Relaxed structures: SrAgZn2In

Films of SrAgZn2In were cut with (010) or (100) faces. Each has the bulk's composition, and bare surfaces. Indices refer to the conventional cell of the ordered crystal (Imm2). On the tetragonal axes of the simpler crystal in which Zn and Ag aren't told apart, (010) is of the type {100} and (100) is of the type {100}. The in-plane lattice was held at the bulk's, and all atoms relaxed.

The (010) surface of SrAgZn2In (Imm2), 8.7 Å film, relaxed in r2SCAN:
20
Lattice="11.5338 0 0 0 4.4291 0 0 0 19.5296" pbc="T T F"
In 2.871 0 6.434
Ag 10.161 2.215 6.43
Zn 1.26 2.215 6.551
Sr 5.897 2.215 6.588
Zn 8.655 0 6.778
Ag 4.547 0 8.581
Sr 11.481 0 8.609
Zn 2.802 2.215 8.634
Zn 7.072 0 8.797
In 8.617 2.215 8.833
In 2.851 0 10.697
Zn 1.305 2.215 10.732
Zn 8.569 0 10.895
Sr 5.714 2.215 10.92
Ag 10.314 2.215 10.949
Zn 2.888 2.215 12.752
Sr 0.13 0 12.941
Zn 7.027 0 12.978
Ag 4.394 0 13.1
In 8.638 2.215 13.095

The (010) surface of SrAgZn2In (Imm2), 8.7 Å film, relaxed in PBEsol:
20
Lattice="11.7209 0 0 0 4.3101 0 0 0 19.5296" pbc="T T F"
In 2.92 0 6.506
Ag 10.337 2.155 6.488
Zn 1.225 2.155 6.592
Sr 6.02 2.155 6.647
Zn 8.809 0 6.822
Ag 4.644 0 8.598
Sr 11.66 0 8.627
Zn 2.852 2.155 8.64
Zn 7.159 0 8.809
In 8.764 2.155 8.867
In 2.904 0 10.663
Zn 1.299 2.155 10.72
Zn 8.712 0 10.889
Sr 5.8 2.155 10.903
Ag 10.505 2.155 10.932
Zn 2.949 2.155 12.708
Sr 0.16 0 12.883
Zn 7.086 0 12.938
Ag 4.477 0 13.042
In 8.78 2.155 13.023

The (100) surface of SrAgZn2In (Imm2), 8.6 Å film, relaxed in r2SCAN:
20
Lattice="4.4405 0 0 0 11.5338 0 0 0 19.4674" pbc="T T F"
In 0 8.662 6.419
Zn 2.22 1.51 6.506
Sr 2.22 5.603 6.516
Ag 2.22 10.418 6.485
Zn 0 2.812 6.659
Zn 0 6.95 8.469
Zn 2.22 8.544 8.482
Sr 0 0.065 8.638
Ag 0 4.438 8.748
In 2.22 2.83 8.955
In 0 8.597 10.513
Ag 2.22 10.204 10.719
Sr 2.22 5.832 10.83
Zn 2.22 1.183 10.998
Zn 0 2.777 10.985
Zn 2.22 8.578 12.809
In 2.22 2.895 13.048
Ag 0 4.651 12.983
Zn 0 7.277 12.961
Sr 0 11.37 12.951

The (100) surface of SrAgZn2In (Imm2), 8.6 Å film, relaxed in PBEsol:
20
Lattice="4.3523 0 0 0 11.7209 0 0 0 19.4674" pbc="T T F"
Zn 2.176 1.423 6.533
In 0 8.797 6.485
Sr 2.176 5.767 6.593
Ag 2.176 10.545 6.564
Zn 0 2.841 6.749
Zn 0 7.078 8.538
Sr 0 0.065 8.647
Zn 2.176 8.691 8.559
Ag 0 4.564 8.747
In 2.176 2.901 8.907
In 0 8.761 10.56
Ag 2.176 10.424 10.72
Sr 2.176 5.925 10.82
Zn 2.176 1.217 10.929
Zn 0 2.831 10.909
Zn 2.176 8.701 12.718
Ag 0 4.684 12.904
Zn 0 7.284 12.934
Sr 0 11.627 12.875
In 2.176 2.937 12.982
